Relaxed structures: UCo6Ge6

A uniaxial stress strained UCo6Ge6 along [11-20]. Positive strain is tensile. Indices refer to the conventional cell of the ordered crystal (P6/mmm). The atoms and the rest of the lattice relaxed, so that the only stress is the imposed one.

UCo6Ge6 (P6/mmm), spin-polarized, unstable to distortion according to a learned potential, relaxed in PBEsol:
{"group": "P6/mmm", "cell": {"a": 5.024, "c": 7.806}, "sites": [["Co", "6i", 0, 0.5, 0.2512], ["Ge", "2c", "1/3", "2/3", 0], ["Ge", "2d", "1/3", "2/3", 0.5], ["Ge", "2e", 0, 0, 0.3461], ["U", "1a", 0, 0, 0]]}

UCo6Ge6 (P6/mmm), +0.8% uniaxial strain along [11-20], spin-polarized, relaxed in PBEsol:
{"group": "Cmmm", "cell": {"a": 5.065, "b": 8.682, "c": 7.796}, "sites": [["Co", "4l", 0, 0.5, 0.2511], ["Co", "8m", 0.25, 0.25, 0.2512], ["Ge", "4i", 0, 0.334, 0], ["Ge", "4j", 0, 0.3334, 0.5], ["Ge", "4k", 0, 0, 0.3462], ["U", "2a", 0, 0, 0]]}

UCo6Ge6 (P6/mmm), +1.6% uniaxial strain along [11-20], spin-polarized, relaxed in PBEsol:
{"group": "Cmmm", "cell": {"a": 5.105, "b": 8.663, "c": 7.785}, "sites": [["Co", "4l", 0, 0.5, 0.251], ["Co", "8m", 0.25, 0.25, 0.2513], ["Ge", "4i", 0, 0.3346, 0], ["Ge", "4j", 0, 0.3336, 0.5], ["Ge", "4k", 0, 0, 0.3462], ["U", "2a", 0, 0, 0]]}

UCo6Ge6 (P6/mmm), +2.4% uniaxial strain along [11-20], spin-polarized, relaxed in PBEsol:
{"group": "Cmmm", "cell": {"a": 5.145, "b": 8.644, "c": 7.775}, "sites": [["Co", "4l", 0, 0.5, 0.2508], ["Co", "8m", 0.25, 0.25, 0.2514], ["Ge", "4i", 0, 0.3352, 0], ["Ge", "4j", 0, 0.3337, 0.5], ["Ge", "4k", 0, 0, 0.3462], ["U", "2a", 0, 0, 0]]}

UCo6Ge6 (P6/mmm), +2.4% uniaxial strain along [11-20], other dimensions held, spin-polarized, relaxed in PBEsol:
{"group": "Cmmm", "cell": {"a": 5.145, "b": 8.702, "c": 7.806}, "sites": [["Co", "4l", 0, 0.5, 0.2508], ["Co", "8m", 0.25, 0.25, 0.2514], ["Ge", "4i", 0, 0.3348, 0], ["Ge", "4j", 0, 0.3337, 0.5], ["Ge", "4k", 0, 0, 0.3461], ["U", "2a", 0, 0, 0]]}
